Cubic TiRuMo2 from first principles

TiRuMo2 was derived from TiWMo2 (Fm-3m) by replacing W by Ru.

How was it computed?
VASP relaxed the cell in PBEsol, with PBE PAW potentials (Ti_sv, Mo_sv, Ru_pv), a 450 eV cutoff, Gaussian smearing of 0.1 eV. A copy was also relaxed with the machine-learned potential PET-OMAD-S.

Computing times, on virtual CPUs of a shared server
Method | k-points | One run
PBEsol (VASP) | 10×10×10 | 35 s on 1 CPU
SCAN (VASP) | 10×10×10 | 2.8 min on 1 CPU
PET-OMAD-S | n/a | under 1 s on 1 CPU
One run is the wall time to compute the 4-atom cell from scratch, at fixed geometry with those k-points, plus any analysis of its bands, orbitals and charges, which differs between methods.

The density of states is a broadened average over interpolated bands, and can be 20% or more from the value at the Fermi level itself. The Fermi velocity is from interpolated bands, which at times puts it 10 to 20% too low.

Where are the atoms?
The crystal is cubic (Fm-3m). Its primitive cell in extended XYZ format, in Å:
4
Lattice="0 3.0884 3.0884 3.0884 0 3.0884 3.0884 3.0884 0" pbc="T T T"
Ti 3.088 3.088 3.088
Mo 1.544 1.544 1.544
Mo 4.633 4.633 4.633
Ru 0 0 0

What does the calculation predict?
Property | Method and value
Formation energy (eV/atom) | PBEsol gives −0.031, PET-OMAD-S gives −0.031
Volume per atom (Å³) | PBEsol gives 14.73, PET-OMAD-S gives 14.71
Bulk modulus (GPa) | PET-OMAD-S gives 230
Density of states at E_F (states/eV per atom) | PBEsol gives 1.09
Mean Fermi velocity (10⁵ m/s) | PBEsol gives 3.5

It has no band gap in PBEsol, and the states at the Fermi level are mainly Mo d and Ru d.

What is known of its stability?
At 0 K, PET-OMAD-S finds no imaginary vibration in a supercell of 32 atoms.